Relaxed structures: ScSbSe2Te

One point defect at a time was put into ScSbSe2Te: Sc vacancy (next to 3 Se and 3 Te); Se interstitial. The perfect cell has 40 atoms. Its lattice was held, and the atoms relaxed.

ScSbSe2Te (started in P1), relaxed in r2SCAN+rVV10:
{"group": "Pm", "cell": {"a": 7.194, "b": 3.974, "c": 10.164, "beta": 104.91}, "sites": [["Sb", "1a", 0.5898, 0, 0.7821], ["Sb", "1b", 0.8982, 0.5, 0.1812], ["Sc", "1a", 0.3748, 0, 0.1582], ["Sc", "1b", 0.1235, 0.5, 0.8292], ["Se", "1a", 0.0238, 0, 0.98], ["Se", "1a", 0.7642, 0, 0.315], ["Se", "1b", 0.2689, 0.5, 0.3097], ["Se", "1b", 0.4696, 0.5, 0.0017], ["Te", "1a", 0.2013, 0, 0.6392], ["Te", "1b", 0.7277, 0.5, 0.6291]]}

A neutral Sc vacancy (next to 3 Se and 3 Te) in ScSbSe2Te (P1), 40-atom cell, relaxed in r2SCAN+D3(BJ):
39
Lattice="-4.6792 0.0001 -9.756 7.1848 7.9348 -0.0804 7.1847 -7.9347 -0.0803" pbc="T T T"
Se 6.305 -2.03 -9.85
Se -0.88 -1.937 -9.77
Se 2.356 -0.083 -9.758
Se 6.269 1.984 -9.801
Se 2.356 4.05 -9.757
Se 9.454 0.016 -9.697
Se 2.269 -3.984 -9.617
Sc 8.438 -2.014 -8.328
Sc 1.254 -1.953 -8.248
Sc 8.352 1.984 -8.19
Sb 4.872 -4.035 -7.768
Sb 4.871 0.034 -7.681
Sb -2.312 0.069 -7.687
Sb 4.871 3.934 -7.681
Te 7.355 -0.161 -6.362
Te 7.355 4.129 -6.363
Te 0.148 0.543 -6.297
Te 0.148 3.428 -6.297
Te 3.445 -5.951 -6.21
Te 3.53 -2.001 -6.219
Te 3.53 5.969 -6.219
Te 3.724 1.984 -6.025
Se 2.595 -0.012 -3.189
Se 2.596 3.979 -3.189
Se 2.432 -3.956 -3.052
Se 5.989 -2.025 -3.126
Se 9.616 -0.012 -3.132
Se 6.066 1.984 -3.105
Se 5.989 5.993 -3.126
Se 5.905 -5.951 -2.98
Sb 8.256 -1.923 -1.787
Sb 1.56 1.984 -1.824
Sb 8.346 1.984 -1.798
Sb 1.071 -2.045 -1.707
Sc 4.881 -0.013 -1.661
Sc 12.028 0.044 -1.696
Sc 4.881 3.98 -1.661
Sc 4.843 -4.012 -1.616
Se 3.747 1.984 -0.155

A neutral Sc vacancy (next to 3 Se and 3 Te) in ScSbSe2Te (P1), 40-atom cell, relaxed in rVV10:
39
Lattice="-4.7558 0.0003 -9.7442 7.2812 8.0801 -0.0703 7.284 -8.0825 -0.0712" pbc="T T T"
Se 6.372 -2.058 -9.824
Se -0.911 -1.986 -9.753
Se 6.346 2.018 -9.771
Se 2.358 -0.083 -9.727
Se 9.58 0.021 -9.67
Se 2.357 4.121 -9.726
Se 2.298 -4.065 -9.599
Sc 8.541 -2.04 -8.296
Sc 1.258 -2.005 -8.226
Sc 8.454 2.018 -8.152
Sb 4.96 -4.106 -7.68
Sb 4.908 0.031 -7.608
Sb -2.322 0.065 -7.609
Sb 4.908 4.008 -7.608
Te 7.457 -0.154 -6.289
Te 7.456 4.191 -6.288
Te 0.197 0.518 -6.224
Te 0.196 3.527 -6.223
Te 3.484 -6.062 -6.114
Te 3.545 -2.043 -6.118
Te 3.544 6.082 -6.118
Te 3.709 2.019 -5.913
Se 6.036 -2.071 -3.177
Se 2.648 -0.022 -3.244
Se 9.779 -0.01 -3.203
Se 6.1 2.019 -3.156
Se 2.647 4.061 -3.244
Se 6.035 6.109 -3.176
Se 2.497 -4.032 -3.132
Se 5.951 -6.062 -3.025
Sb 1.56 2.02 -1.851
Sb 8.453 2.019 -1.857
Sb 1.089 -2.08 -1.763
Sb 8.371 -1.962 -1.835
Sc 4.951 -0.025 -1.661
Sc 12.195 0.049 -1.698
Sc 4.95 4.064 -1.661
Sc 4.912 -4.093 -1.628
Se 3.792 2.019 -0.152

A neutral Sc vacancy (next to 3 Se and 3 Te) in ScSbSe2Te (P1), 40-atom cell, relaxed in r2SCAN+rVV10:
39
Lattice="-4.6868 0 -9.7708 7.194 7.9476 -0.0793 7.1941 -7.9476 -0.0793" pbc="T T T"
Se 6.313 -2.034 -9.864
Se -0.881 -1.94 -9.785
Se 2.356 -0.085 -9.772
Se 6.278 1.987 -9.815
Se 2.356 4.059 -9.772
Se 9.464 0.016 -9.709
Se 2.27 -3.99 -9.63
Sc 1.252 -1.957 -8.257
Sc 8.446 -2.017 -8.336
Sc 8.361 1.987 -8.201
Sb 4.876 -4.042 -7.781
Sb 4.875 0.034 -7.695
Sb -2.318 0.069 -7.701
Sb 4.875 3.94 -7.695
Te 7.361 -0.16 -6.372
Te 7.362 4.133 -6.372
Te 0.144 0.542 -6.306
Te 0.144 3.433 -6.306
Te 3.447 -5.961 -6.222
Te 3.532 -2.003 -6.231
Te 3.532 5.978 -6.231
Te 3.723 1.987 -6.041
Se 2.6 -0.009 -3.191
Se 2.6 3.983 -3.191
Se 2.435 -3.962 -3.052
Se 5.997 -2.028 -3.129
Se 9.629 -0.012 -3.131
Se 6.075 1.987 -3.105
Se 5.997 6.002 -3.129
Se 5.919 -5.961 -2.981
Sb 8.266 -1.926 -1.786
Sb 1.563 1.987 -1.823
Sb 8.358 1.987 -1.796
Sb 1.072 -2.048 -1.707
Sc 4.888 -0.013 -1.663
Sc 12.044 0.045 -1.696
Sc 4.888 3.987 -1.663
Sc 4.85 -4.019 -1.617
Se 3.755 1.987 -0.151

A neutral Se interstitial in ScSbSe2Te (P1), 40-atom cell, relaxed in r2SCAN+D3(BJ):
41
Lattice="-4.6792 0.0001 -9.756 7.1848 7.9348 -0.0804 7.1847 -7.9347 -0.0803" pbc="T T T"
Se 6.434 2.037 -9.853
Se 6.247 -1.859 -9.849
Se 9.512 0.025 -9.718
Se 2.195 0.07 -9.702
Se 2.191 3.978 -9.734
Se 2.309 -3.882 -9.645
Sc 8.384 -1.984 -8.261
Sc 1.15 -1.908 -8.177
Sc 1.09 2.021 -8.235
Sc 8.45 2.039 -8.199
Sb 4.82 0.041 -7.87
Sb 4.894 4.042 -7.817
Sb 4.893 -3.924 -7.713
Sb -2.275 0.049 -7.661
Te 7.28 -0.005 -6.522
Te 7.334 -3.934 -6.369
Te 3.415 2.042 -6.443
Te 7.296 4.007 -6.382
Te 3.507 -1.898 -6.252
Te 0.142 0.048 -6.278
Te 3.545 -5.912 -6.176
Te 3.518 5.973 -6.244
Se 6.909 1.304 -3.493
Se 4.864 2.403 -3.428
Se 5.972 -2.013 -3.172
Se 2.376 0.009 -3.154
Se 5.981 -5.906 -3.124
Se 2.548 -3.908 -3.105
Se 9.778 0.044 -3.127
Se 2.327 4.083 -3.109
Se 6.007 5.999 -3.086
Sb 8.254 -1.921 -1.86
Sb 1.176 -1.929 -1.783
Sc 4.896 0.181 -1.824
Sb 1.117 2.019 -1.807
Sc 12.133 0.041 -1.682
Sb 8.66 2.063 -1.718
Sc 4.895 -3.887 -1.597
Sc 4.719 4.159 -1.507
Se 3.825 -1.865 -0.126
Se 3.71 2.027 -0.079

A neutral Se interstitial in ScSbSe2Te (P1), 40-atom cell, relaxed in rVV10:
41
Lattice="-4.7558 0.0003 -9.7442 7.2812 8.0801 -0.0703 7.284 -8.0825 -0.0712" pbc="T T T"
Se 6.318 -1.895 -9.821
Se 6.516 2.073 -9.809
Se 9.632 0.021 -9.687
Se 2.209 0.065 -9.671
Se 2.217 4.045 -9.72
Se 2.327 -3.951 -9.615
Sc 8.492 -2.036 -8.221
Sc 1.078 2.052 -8.204
Sc 1.145 -1.946 -8.129
Sc 8.558 2.079 -8.144
Sb 4.864 0.034 -7.805
Sb 4.955 4.116 -7.759
Sb 4.942 -4 -7.656
Sb -2.321 0.05 -7.615
Te 7.402 -0.025 -6.475
Te 3.412 2.079 -6.39
Te 7.443 -4.013 -6.305
Te 7.409 4.077 -6.298
Te 3.519 -1.941 -6.164
Te 0.149 0.048 -6.213
Te 3.529 6.08 -6.167
Te 3.564 -6.025 -6.093
Se 7.003 1.304 -3.505
Se 4.931 2.458 -3.431
Se 6.027 -6.011 -3.164
Se 2.609 -3.982 -3.163
Se 6.015 -2.049 -3.21
Se 2.443 0.019 -3.214
Se 9.935 0.042 -3.171
Se 2.38 4.164 -3.169
Se 6.051 6.121 -3.133
Sb 8.371 -1.952 -1.889
Sb 1.193 -1.959 -1.834
Sc 4.966 0.184 -1.834
Sb 1.13 2.061 -1.843
Sc 12.304 0.044 -1.688
Sb 8.787 2.11 -1.717
Sc 4.964 -3.959 -1.607
Sc 4.79 4.254 -1.512
Se 3.866 -1.909 -0.108
Se 3.746 2.069 -0.068

A neutral Se interstitial in ScSbSe2Te (P1), 40-atom cell, relaxed in r2SCAN+rVV10:
41
Lattice="-4.6868 0 -9.7708 7.194 7.9476 -0.0793 7.1941 -7.9476 -0.0793" pbc="T T T"
Se 6.254 -1.863 -9.862
Se 6.442 2.04 -9.866
Se 2.309 -3.888 -9.658
Se 9.522 0.025 -9.73
Se 2.195 0.07 -9.715
Se 2.191 3.985 -9.747
Sc 8.392 -1.987 -8.271
Sc 1.15 -1.912 -8.188
Sc 1.09 2.024 -8.246
Sc 8.459 2.043 -8.208
Sb 4.825 0.042 -7.881
Sb 4.898 4.047 -7.829
Sb 4.898 -3.931 -7.725
Sb -2.279 0.049 -7.674
Te 7.287 -0.005 -6.53
Te 3.419 2.045 -6.453
Te 7.341 -3.941 -6.378
Te 7.302 4.013 -6.39
Te 3.511 -1.902 -6.262
Te 0.14 0.048 -6.288
Te 3.521 5.982 -6.254
Te 3.548 -5.922 -6.185
Se 6.919 1.306 -3.496
Se 4.871 2.407 -3.433
Se 5.979 -2.015 -3.174
Se 2.379 0.01 -3.158
Se 5.988 -5.915 -3.126
Se 2.552 -3.915 -3.108
Se 9.79 0.045 -3.128
Se 2.33 4.089 -3.113
Se 6.015 6.009 -3.088
Sb 8.264 -1.924 -1.861
Sb 1.178 -1.931 -1.785
Sc 4.903 0.182 -1.826
Sb 1.118 2.023 -1.809
Sc 12.148 0.041 -1.681
Sb 8.67 2.067 -1.718
Sc 4.901 -3.894 -1.598
Sc 4.725 4.165 -1.51
Se 3.83 -1.868 -0.124
Se 3.715 2.03 -0.078
